Computed properties of ReRuRhGe (F-43m)

ReRuRhGe was derived from MnRuRhGe (F-43m) by replacing Mn by Re.

How was it computed?
We optimised the atoms and lattice with plane-wave PBEsol in our DFT code, keeping the symmetry. We then ran PBEsol+SOC (VASP) on the result. For comparison we relaxed it with the hybrid HSE06 (our DFT code) and the machine-learned potential MACE-MPA-0.

Computing times, on virtual CPUs of a shared AMD EPYC server
Method | k-points | One run
PBEsol (our DFT code) | 11×11×11 | 25 s on 1 CPU
PBEsol+SOC (VASP) | 11×11×11 | not given
r2SCAN (GPAW) | 11×11×11 | not given
HSE06 (our DFT code) | 9×9×9 | 52 s on 4 CPUs
HSE12 (our DFT code) | 9×9×9 | 54 s on 4 CPUs
MACE-MPA-0 | n/a | under 1 s on 1 CPU
One run is the wall time to compute the 4-atom cell from scratch, at fixed geometry with those k-points, plus any analysis of its bands, orbitals and charges, which differs between methods.

A machine-learned potential finds that this structure, once disturbed, distorts and gains at least 347 meV per atom. The Fermi velocity is from interpolated bands, which at times puts it 10 to 20% too low. HSE06 tends to make a metal's bands too wide and its moments too large, so a GGA is often nearer to measurement. The density of states is a broadened average over interpolated bands, and can be 20% or more from the value at the Fermi level itself.

Where are the atoms?
Cubic, F-43m (No. 216), with a = 6.090 Å
Re 4a (0, 0, 0)
Ge 4b (0, 0, 1/2)
Ru 4c (1/4, 1/4, 1/4)
Rh 4d (1/4, 1/4, 3/4)

What does the calculation predict?
Property | PBEsol | HSE06 | PBEsol+SOC | MACE-MPA-0
Formation energy (eV/atom) | 0.309 | 0.315 | n/a | 0.266
Volume per atom (Å³) | 14.11 | 14.06 | n/a | 14.66
Density of states at E_F (states/eV per atom) | 1.84 | 1.36 | 1.67 | n/a
Highest phonon at Γ (cm⁻¹) | 156 | 156 | n/a | 145
Mean Fermi velocity (10⁵ m/s) | 1.8 | 2.3 | n/a | n/a

It has no band gap in PBEsol, and the states at the Fermi level are mainly Re d, Rh d and Ru d. It has none in HSE06 or HSE12 either. VdW-DF2 in the program VASP disagrees on the volume per atom, giving 15.95 Å³.

What is known of its stability?
At 0 K, PBEsol finds it unstable, with imaginary vibration at the zone centre (down to 148i cm⁻¹). In PBEsol it is unstable against its elements.